Relaxed structures: Y5Ni2Te

In Y5Ni2Te, one Te atom in 4 was replaced by Se, Br or I. All runs used one cell of 32 atoms, in which the atoms and the lattice relaxed.

Y5Ni2Te (Fmmm), relaxed in PBEsol (our DFT code):
{"group": "Fmmm", "cell": {"a": 10.693, "b": 10.694, "c": 13.178}, "sites": [["Ni", "8g", 0.1322, 0, 0.5], ["Ni", "8h", 0, 0.1321, 0], ["Te", "8f", 0.25, 0.25, 0.25], ["Y", "8e", 0.25, 0.25, 0], ["Y", "16m", 0, 0.1557, 0.3639], ["Y", "16n", 0.1557, 0, 0.1361]]}

Y5Ni2Te (Fmmm), relaxed in SOGGA (VASP):
{"group": "Fmmm", "cell": {"a": 10.655, "b": 10.657, "c": 13.143}, "sites": [["Ni", "8g", 0.1315, 0, 0.5], ["Ni", "8h", 0, 0.1313, 0], ["Te", "8f", 0.25, 0.25, 0.25], ["Y", "8e", 0.25, 0.25, 0], ["Y", "16m", 0, 0.1562, 0.3633], ["Y", "16n", 0.1561, 0, 0.1368]]}

Se substituting for Te in Y5Ni2Te (Fmmm), 1 in 4, relaxed in PBEsol (our DFT code):
{"group": "C222", "cell": {"a": 10.673, "b": 13.071, "c": 10.675}, "sites": [["Ni", "4k", 0.25, 0.25, 0.6186], ["Ni", "4k", 0.25, 0.25, 0.8826], ["Ni", "8l", 0.118, 0.2504, 0.2478], ["Se", "2b", 0, 0.5, 0], ["Te", "2a", 0, 0, 0], ["Te", "2c", 0, 0.5, 0.5], ["Te", "2d", 0, 0, 0.5], ["Y", "4g", 0, 0.2501, 0], ["Y", "4h", 0, 0.2514, 0.5], ["Y", "8l", 0.0931, 0.3881, 0.7534], ["Y", "8l", 0.0949, 0.114, 0.7502], ["Y", "8l", 0.2471, 0.3877, 0.0925], ["Y", "8l", 0.2498, 0.1136, 0.4045]]}

Se substituting for Te in Y5Ni2Te (Fmmm), 1 in 4, relaxed in SOGGA (VASP):
{"group": "C222", "cell": {"a": 10.626, "b": 13.061, "c": 10.628}, "sites": [["Ni", "4k", 0.25, 0.25, 0.6195], ["Ni", "4k", 0.25, 0.25, 0.8817], ["Ni", "8l", 0.1188, 0.2503, 0.2478], ["Se", "2b", 0, 0.5, 0], ["Te", "2a", 0, 0, 0], ["Te", "2c", 0, 0.5, 0.5], ["Te", "2d", 0, 0, 0.5], ["Y", "4g", 0, 0.2497, 0], ["Y", "4h", 0, 0.2514, 0.5], ["Y", "8l", 0.0925, 0.3886, 0.7535], ["Y", "8l", 0.0944, 0.1133, 0.7501], ["Y", "8l", 0.2469, 0.3883, 0.092], ["Y", "8l", 0.2499, 0.113, 0.405]]}

Se substituting for Te in Y5Ni2Te (Fmmm), 1 in 4, relaxed in r2SCAN (our DFT code):
{"group": "C222", "cell": {"a": 10.894, "b": 13.099, "c": 10.872}, "sites": [["Ni", "4k", 0.25, 0.25, 0.616], ["Ni", "4k", 0.25, 0.25, 0.8854], ["Ni", "8l", 0.1156, 0.2511, 0.2479], ["Se", "2b", 0, 0.5, 0], ["Te", "2a", 0, 0, 0], ["Te", "2c", 0, 0.5, 0.5], ["Te", "2d", 0, 0, 0.5], ["Y", "4g", 0, 0.2528, 0], ["Y", "4h", 0, 0.2513, 0.5], ["Y", "8l", 0.0953, 0.3874, 0.7527], ["Y", "8l", 0.096, 0.1152, 0.7506], ["Y", "8l", 0.2485, 0.3866, 0.0941], ["Y", "8l", 0.2497, 0.1144, 0.4033]]}

Se substituting for Te in Y5Ni2Te (Fmmm), 1 in 4, relaxed in HSE06 (our DFT code):
{"group": "C222", "cell": {"a": 10.899, "b": 13.118, "c": 10.866}, "sites": [["Ni", "4k", 0.25, 0.25, 0.6161], ["Ni", "4k", 0.25, 0.25, 0.8853], ["Ni", "8l", 0.1154, 0.2513, 0.2479], ["Se", "2b", 0, 0.5, 0], ["Te", "2a", 0, 0, 0], ["Te", "2c", 0, 0.5, 0.5], ["Te", "2d", 0, 0, 0.5], ["Y", "4g", 0, 0.2526, 0], ["Y", "4h", 0, 0.2514, 0.5], ["Y", "8l", 0.0958, 0.3882, 0.7528], ["Y", "8l", 0.0968, 0.1144, 0.7506], ["Y", "8l", 0.2485, 0.3872, 0.0946], ["Y", "8l", 0.2497, 0.1136, 0.4028]]}

Br substituting for Te in Y5Ni2Te (Fmmm), 1 in 4, relaxed in PBEsol (our DFT code):
{"group": "C222", "cell": {"a": 10.737, "b": 13.053, "c": 10.742}, "sites": [["Br", "2b", 0, 0.5, 0], ["Ni", "4k", 0.25, 0.25, 0.6172], ["Ni", "4k", 0.25, 0.25, 0.8839], ["Ni", "8l", 0.1165, 0.2504, 0.2476], ["Te", "2a", 0, 0, 0], ["Te", "2c", 0, 0.5, 0.5], ["Te", "2d", 0, 0, 0.5], ["Y", "4g", 0, 0.2461, 0], ["Y", "4h", 0, 0.2496, 0.5], ["Y", "8l", 0.0943, 0.385, 0.7484], ["Y", "8l", 0.0958, 0.1135, 0.7497], ["Y", "8l", 0.2492, 0.1147, 0.0952], ["Y", "8l", 0.2495, 0.3861, 0.405]]}

Br substituting for Te in Y5Ni2Te (Fmmm), 1 in 4, relaxed in SOGGA (VASP):
{"group": "C222", "cell": {"a": 10.693, "b": 13.03, "c": 10.699}, "sites": [["Br", "2b", 0, 0.5, 0], ["Ni", "4k", 0.25, 0.25, 0.6182], ["Ni", "4k", 0.25, 0.25, 0.8829], ["Ni", "8l", 0.1174, 0.2503, 0.2477], ["Te", "2a", 0, 0, 0], ["Te", "2c", 0, 0.5, 0.5], ["Te", "2d", 0, 0, 0.5], ["Y", "4g", 0, 0.2459, 0], ["Y", "4h", 0, 0.2496, 0.5], ["Y", "8l", 0.0937, 0.3856, 0.7487], ["Y", "8l", 0.0954, 0.1129, 0.7497], ["Y", "8l", 0.2495, 0.114, 0.0946], ["Y", "8l", 0.2495, 0.3867, 0.4054]]}

Br substituting for Te in Y5Ni2Te (Fmmm), 1 in 4, relaxed in r2SCAN (our DFT code):
{"group": "C222", "cell": {"a": 10.948, "b": 13.1, "c": 10.954}, "sites": [["Br", "2b", 0, 0.5, 0], ["Ni", "4k", 0.25, 0.25, 0.6143], ["Ni", "4k", 0.25, 0.25, 0.8866], ["Ni", "8l", 0.1139, 0.2511, 0.2472], ["Te", "2a", 0, 0, 0], ["Te", "2c", 0, 0.5, 0.5], ["Te", "2d", 0, 0, 0.5], ["Y", "4g", 0, 0.2474, 0], ["Y", "4h", 0, 0.2493, 0.5], ["Y", "8l", 0.0964, 0.3839, 0.7475], ["Y", "8l", 0.0967, 0.1147, 0.75], ["Y", "8l", 0.248, 0.116, 0.0969], ["Y", "8l", 0.2496, 0.3851, 0.4037]]}

Br substituting for Te in Y5Ni2Te (Fmmm), 1 in 4, relaxed in HSE06 (our DFT code):
{"group": "C222", "cell": {"a": 10.946, "b": 13.075, "c": 10.994}, "sites": [["Br", "2b", 0, 0.5, 0], ["Ni", "4k", 0.25, 0.25, 0.6148], ["Ni", "4k", 0.25, 0.25, 0.8864], ["Ni", "8l", 0.114, 0.2513, 0.2468], ["Te", "2a", 0, 0, 0], ["Te", "2c", 0, 0.5, 0.5], ["Te", "2d", 0, 0, 0.5], ["Y", "4g", 0, 0.2477, 0], ["Y", "4h", 0, 0.2492, 0.5], ["Y", "8l", 0.0968, 0.3846, 0.7473], ["Y", "8l", 0.0971, 0.114, 0.75], ["Y", "8l", 0.2479, 0.1153, 0.0979], ["Y", "8l", 0.2495, 0.3859, 0.403]]}

I substituting for Te in Y5Ni2Te (Fmmm), 1 in 4, relaxed in PBEsol (our DFT code):
{"group": "C222", "cell": {"a": 10.734, "b": 13.145, "c": 10.736}, "sites": [["I", "2b", 0, 0.5, 0], ["Ni", "4k", 0.25, 0.25, 0.6171], ["Ni", "4k", 0.25, 0.25, 0.8825], ["Ni", "8l", 0.117, 0.2494, 0.2494], ["Te", "2a", 0, 0, 0], ["Te", "2c", 0, 0.5, 0.5], ["Te", "2d", 0, 0, 0.5], ["Y", "4g", 0, 0.2456, 0], ["Y", "4h", 0, 0.2481, 0.5], ["Y", "8l", 0.0938, 0.3839, 0.7475], ["Y", "8l", 0.0959, 0.1132, 0.7498], ["Y", "8l", 0.2488, 0.1154, 0.0953], ["Y", "8l", 0.2491, 0.3859, 0.4056]]}

I substituting for Te in Y5Ni2Te (Fmmm), 1 in 4, relaxed in SOGGA (VASP):
{"group": "C222", "cell": {"a": 10.691, "b": 13.116, "c": 10.694}, "sites": [["I", "2b", 0, 0.5, 0], ["Ni", "4k", 0.25, 0.25, 0.6181], ["Ni", "4k", 0.25, 0.25, 0.8816], ["Ni", "8l", 0.1179, 0.2494, 0.2494], ["Te", "2a", 0, 0, 0], ["Te", "2c", 0, 0.5, 0.5], ["Te", "2d", 0, 0, 0.5], ["Y", "4g", 0, 0.2459, 0], ["Y", "4h", 0, 0.2483, 0.5], ["Y", "8l", 0.0934, 0.3847, 0.7477], ["Y", "8l", 0.0953, 0.1126, 0.7498], ["Y", "8l", 0.2489, 0.1146, 0.0947], ["Y", "8l", 0.2491, 0.3866, 0.406]]}

I substituting for Te in Y5Ni2Te (Fmmm), 1 in 4, relaxed in r2SCAN (our DFT code):
{"group": "C222", "cell": {"a": 10.944, "b": 13.194, "c": 10.947}, "sites": [["I", "2b", 0, 0.5, 0], ["Ni", "4k", 0.25, 0.25, 0.6141], ["Ni", "4k", 0.25, 0.25, 0.8856], ["Ni", "8l", 0.1143, 0.2497, 0.249], ["Te", "2a", 0, 0, 0], ["Te", "2c", 0, 0.5, 0.5], ["Te", "2d", 0, 0, 0.5], ["Y", "4g", 0, 0.2454, 0], ["Y", "4h", 0, 0.2482, 0.5], ["Y", "8l", 0.0958, 0.3828, 0.747], ["Y", "8l", 0.097, 0.1143, 0.7497], ["Y", "8l", 0.2483, 0.1164, 0.097], ["Y", "8l", 0.2492, 0.385, 0.4041]]}

I substituting for Te in Y5Ni2Te (Fmmm), 1 in 4, relaxed in HSE06 (our DFT code):
{"group": "C222", "cell": {"a": 10.955, "b": 13.151, "c": 10.983}, "sites": [["I", "2b", 0, 0.5, 0], ["Ni", "4k", 0.25, 0.25, 0.6146], ["Ni", "4k", 0.25, 0.25, 0.8852], ["Ni", "8l", 0.1145, 0.2496, 0.2488], ["Te", "2a", 0, 0, 0], ["Te", "2c", 0, 0.5, 0.5], ["Te", "2d", 0, 0, 0.5], ["Y", "4g", 0, 0.2454, 0], ["Y", "4h", 0, 0.2481, 0.5], ["Y", "8l", 0.0963, 0.3836, 0.7469], ["Y", "8l", 0.0975, 0.1134, 0.7497], ["Y", "8l", 0.2483, 0.1156, 0.0978], ["Y", "8l", 0.2491, 0.3857, 0.4034]]}
